TlNa2Bi (Pmmn)

TlNa2Bi was derived from RbNa2Bi (Fm-3m) by relaxing it anew from a structure of space group Pmmn, then replacing Rb by Tl.

Method
VASP relaxed the cell in PBEsol, with PBE PAW potentials (Na_pv, Tl_d, Bi_d), a 450 eV cutoff, Gaussian smearing of 0.1 eV. That geometry also served for the hybrid HSE06 (VASP). A copy was also relaxed with the machine-learned potential PET-MAD-S 1.6 and r2SCAN (VASP).

Computing times, on virtual CPUs of a shared Intel Xeon server
Method | k-points | One run
PBEsol (VASP) | 7×5×5 | 1.7 min on 1 CPU
r2SCAN (VASP) | 7×5×5 | 2.6 min on 2 CPUs
HSE06 (VASP) | 8×6×6 | 34 min on 16 CPUs
HSE12s (VASP) | 4×3×3 | 2.9 min on 16 CPUs
PET-MAD-S 1.6 | n/a | under 1 s on 1 CPU
One run is the wall time to compute the 8-atom cell from scratch, at fixed geometry with those k-points, plus any analysis of its bands, orbitals and charges, which differs between methods. HSE06 (VASP) takes its exact exchange from every second k-point along each axis.

The cell's proportions changed by 45% as it relaxed. Spin-orbit coupling is left out of the properties listed below, though the crystal holds Bi and Tl. A review of the runs doubts the band gap from PBEsol (VASP) and r2SCAN (VASP), as the k-points may have missed a band edge, or a crossing of bands.

Structure
The crystal is orthorhombic (Pmmn). Its primitive cell in POSCAR format:
TlNa2Bi
1.0
5.318 0 0
0 7.5432 0
0 0 5.4837
Na Tl Bi
4 2 2
Direct
0 0.7475 0.7055
0.5 0.7525 0.2945
0 0.2525 0.7055
0.5 0.2475 0.2945
0 0 0.1863
0.5 0.5 0.8137
0 0.5 0.2088
0.5 0 0.7912

Properties
Property | Method and value
Band gap (eV) | PBEsol gives 0.26, HSE06 gives 0.46, r2SCAN gives 0.54
Formation energy (eV/atom) | PBEsol gives −0.292, PET-MAD-S 1.6 gives −0.361, r2SCAN gives −0.387
Volume per atom (Å³) | PBEsol gives 27.50, PET-MAD-S 1.6 gives 28.31, r2SCAN gives 28.08
Bulk modulus (GPa) | PBEsol gives 24, PET-MAD-S 1.6 gives 20
Harmonic-mean electron mass (m_e) | r2SCAN gives 0.201
Shear modulus (GPa) | PBEsol gives 17, PET-MAD-S 1.6 gives 12

With 9×7×6 k-points in place of 7×5×5, PBEsol gives a band gap of 0.20 eV.

Stability
At 0 K, PBEsol finds no imaginary vibration at the zone centre, though PET-MAD-S 1.6 finds a vibration that is very soft or unstable.